Orthorhombic TiNbNi from first principles

TiNbNi was modelled from TaNbNi (Ima2) by replacing Ta by Ti.

Method
r2SCAN: meta-GGA DFT (our DFT code), gave the structure
PBEsol: plane-wave DFT (our DFT code), relaxed for itself

Computing times, on virtual CPUs of a shared AMD EPYC server
Method | k-points | One run
r2SCAN (our DFT code) | 10×10×10 | 96 s on 1 CPU
PBEsol (our DFT code) | 10×10×10 | 63 s on 1 CPU
SCAN (VASP) | 10×10×10 | not given
HSE06 (our DFT code) | 8×8×8 | 74 s on 6 CPUs
One run is the wall time to compute the 6-atom cell from scratch, at fixed geometry with those k-points, plus any analysis of its bands, orbitals and charges, which differs between methods.

The properties listed below are for a state with no moment on Ni. The plasma energy is the unscreened one, from the bands' slopes on the Fermi surface, which was sampled on a fine grid of its own, and not on the k-mesh. It is not the plasmon's energy, which is shifted by transitions between bands. Among metals that have been measured, Drude fits to optical data mostly come within 10% of such values for simple and noble metals. They are up to about 40% lower for transition metals and their compounds, and lower still for strongly correlated ones. The mean over directions is a root mean square. The resistivity is only the part that phonons cause in a perfect, ordered crystal, by the Boltzmann equation with harmonic phonons and no thermal expansion. In tests, half of 74 compounds measured 1.1 to 2 times r2SCAN's value, or 1.2 to 2.1 times PBEsol's, in part from their defects. A quarter measured more, carbides often several times as much, and a few about a third less than was computed. With a mean free path under about 3 nm a real metal's resistivity begins to saturate. That is left out, and may be why PBEsol puts titanium's and vanadium's about 25% high. Vanadium's is 60% high in r2SCAN, which makes its coupling too strong. The mean over directions is the inverse of the mean conductivity, and is near a polycrystal's value.

Structure
The crystal is orthorhombic (Ima2). Its primitive cell in JSON:
{"lattice_angstrom": [[-2.4286, 3.0477, 3.05], [2.4286, -3.0477, 3.05], [2.4286, 3.0477, -3.05]], "species": ["Ni", "Ni", "Nb", "Nb", "Ti", "Ti"], "fractional": [[0.6613, 0.6613, 0.0], [0.6613, 0.1613, 0.5], [0.4709, 0.5652, 0.4057], [0.1596, 0.0652, 0.5943], [0.1588, 0.7489, 0.9099], [0.839, 0.2489, 0.0901]]}

Properties
Formation energy (eV/atom): r2SCAN gives −0.238, PBEsol gives −0.255
Volume per atom (Å³): r2SCAN gives 15.05, PBEsol gives 14.73
Resistivity from phonons at 300 K (mean over directions), in μΩ cm: r2SCAN gives 73.9, PBEsol gives 64.7
Drude plasma energy (mean over directions), in eV: r2SCAN gives 3.17, PBEsol gives 3.18

It has no band gap in r2SCAN, and the states at the Fermi level are mainly Ti d and Nb d. It has none in HSE06 either.

Stability
At 0 K, r2SCAN finds no imaginary vibration in a supercell of 384 atoms.